Relaxed structures: TiCu3Zn4

In TiCu3Zn4, one Cu atom in 12 (site 3 of 3) was replaced by Li, Fe or Pd. All runs used one cell of 32 atoms, in which the atoms and the lattice relaxed.

TiCu3Zn4 (P4/mmm), relaxed in PBEsol:
{"group": "P4/mmm", "cell": {"a": 3.905, "c": 6.833}, "sites": [["Cu", "1b", 0, 0, 0.5], ["Cu", "1c", 0.5, 0.5, 0], ["Cu", "1d", 0.5, 0.5, 0.5], ["Ti", "1a", 0, 0, 0], ["Zn", "4i", 0, 0.5, 0.2639]]}

Li substituting for Cu (site 3 of 3) in TiCu3Zn4 (P4/mmm), 1 in 12, relaxed in PBEsol:
{"group": "I4/mmm", "cell": {"a": 7.923, "c": 13.292}, "sites": [["Cu", "2a", 0, 0, 0], ["Cu", "4c", 0, 0.5, 0], ["Cu", "4d", 0, 0.5, 0.25], ["Cu", "4e", 0, 0, 0.2563], ["Cu", "8h", 0.248, 0.248, 0], ["Li", "2b", 0, 0, 0.5], ["Ti", "8f", 0.25, 0.25, 0.25], ["Zn", "16n", 0, 0.2479, 0.1185], ["Zn", "16n", 0, 0.2546, 0.3822]]}

Li substituting for Cu (site 3 of 3) in TiCu3Zn4 (P4/mmm), 1 in 12, relaxed in r2SCAN:
{"group": "I4/mmm", "cell": {"a": 7.982, "c": 13.287}, "sites": [["Cu", "2a", 0, 0, 0], ["Cu", "4c", 0, 0.5, 0], ["Cu", "4d", 0, 0.5, 0.25], ["Cu", "4e", 0, 0, 0.2566], ["Cu", "8h", 0.2483, 0.2483, 0], ["Li", "2b", 0, 0, 0.5], ["Ti", "8f", 0.25, 0.25, 0.25], ["Zn", "16n", 0, 0.2479, 0.1179], ["Zn", "16n", 0, 0.2551, 0.3826]]}

Fe substituting for Cu (site 3 of 3) in TiCu3Zn4 (P4/mmm), 1 in 12, spin-polarized, relaxed in PBEsol:
{"group": "I4/mmm", "cell": {"a": 7.913, "c": 13.309}, "sites": [["Cu", "2a", 0, 0, 0], ["Cu", "4c", 0, 0.5, 0], ["Cu", "4d", 0, 0.5, 0.25], ["Cu", "4e", 0, 0, 0.2532], ["Cu", "8h", 0.2494, 0.2494, 0], ["Fe", "2b", 0, 0, 0.5], ["Ti", "8f", 0.25, 0.25, 0.25], ["Zn", "16n", 0, 0.2485, 0.1183], ["Zn", "16n", 0, 0.252, 0.3828]]}

Fe substituting for Cu (site 3 of 3) in TiCu3Zn4 (P4/mmm), 1 in 12, spin-polarized, relaxed in r2SCAN (doubtful):
{"group": "I4/mmm", "cell": {"a": 7.952, "c": 13.441}, "sites": [["Cu", "2a", 0, 0, 0], ["Cu", "4c", 0, 0.5, 0], ["Cu", "4d", 0, 0.5, 0.25], ["Cu", "4e", 0, 0, 0.2539], ["Cu", "8h", 0.25, 0.25, 0.5], ["Fe", "2b", 0, 0, 0.5], ["Ti", "8f", 0.25, 0.25, 0.25], ["Zn", "16n", 0, 0.2475, 0.1176], ["Zn", "16n", 0, 0.2534, 0.3823]]}

Pd substituting for Cu (site 3 of 3) in TiCu3Zn4 (P4/mmm), 1 in 12, relaxed in PBEsol:
{"group": "I4/mmm", "cell": {"a": 7.821, "c": 13.755}, "sites": [["Cu", "2a", 0, 0, 0], ["Cu", "4c", 0, 0.5, 0], ["Cu", "4d", 0, 0.5, 0.25], ["Cu", "4e", 0, 0, 0.2508], ["Cu", "8h", 0.2478, 0.2478, 0], ["Pd", "2b", 0, 0, 0.5], ["Ti", "8f", 0.25, 0.25, 0.25], ["Zn", "16n", 0, 0.249, 0.1185], ["Zn", "16n", 0, 0.2543, 0.3811]]}

Pd substituting for Cu (site 3 of 3) in TiCu3Zn4 (P4/mmm), 1 in 12, relaxed in r2SCAN:
{"group": "I4/mmm", "cell": {"a": 7.883, "c": 13.742}, "sites": [["Cu", "2a", 0, 0, 0], ["Cu", "4c", 0, 0.5, 0], ["Cu", "4d", 0, 0.5, 0.25], ["Cu", "4e", 0, 0, 0.2508], ["Cu", "8h", 0.2476, 0.2476, 0], ["Pd", "2b", 0, 0, 0.5], ["Ti", "8f", 0.25, 0.25, 0.25], ["Zn", "16n", 0, 0.249, 0.118], ["Zn", "16n", 0, 0.2545, 0.3817]]}
